Crystal record: Rb2In2Br3F3 (R3m)

Rb2In2Br3F3 was modelled from Cs2Tl2Br3F3 (R3m; itself made from CsTlF3 by substitution) by replacing Tl by In, then replacing Cs by Rb.

VASP relaxed the cell in LDA, with PBE PAW potentials (F, Br, Rb_sv, In_d), a 520 eV cutoff, Gaussian smearing of 0.02 eV. That geometry also served for the hybrid PBEsol0 (VASP). A copy was also relaxed with the machine-learned potential PET-MAD-S 1.6.

Computing times, on virtual CPUs of a shared server
Method | k-points | One run
LDA (VASP) | 4×4×4 | 5.4 min on 1 CPU
PBEsol0 (VASP) | 2×2×2 | 4.8 min on 2 CPUs
PET-MAD-S 1.6 | n/a | under 1 s on 1 CPU
One run is the wall time to compute the 10-atom cell from scratch, at fixed geometry with those k-points, plus any analysis of its bands, orbitals and charges, which differs between methods.

A machine-learned potential finds that this structure, once disturbed, distorts and gains at least 24 meV per atom. The formation energy's elemental references include the Br2 molecule.

The crystal is trigonal (R3m). Its primitive cell in extended XYZ format, in Å:
10
Lattice="0 -4.1502 5.5594 3.5942 2.0751 5.5594 -3.5942 2.0751 5.5594" pbc="T T T"
F 2.165 -1.25 9.573
F -2.165 -1.25 9.573
F 0 2.5 9.573
Br 1.75 1.01 6.82
Br 0 -2.021 6.82
Br -1.75 1.01 6.82
Rb 0 0 4.024
Rb 0 0 12.914
In 0 0 9.202
In 0 0 16.41

At 0 K, PET-MAD-S 1.6 finds it unstable, with imaginary vibration at the zone centre (down to 48i cm⁻¹).

Band gap (eV): LDA gives 2.24, PBEsol0 gives 3.82
Formation energy (eV/atom): LDA gives −2.018, PET-MAD-S 1.6 gives −2.081
Volume per atom (Å³): LDA gives 24.88, PET-MAD-S 1.6 gives 27.28
Harmonic-mean electron mass (m_e): LDA gives 0.632
Harmonic-mean hole mass (m_e): LDA gives 1.48

In LDA the gap is indirect; the valence edge is mainly In s and F p; the conduction edge is mainly In s and In p.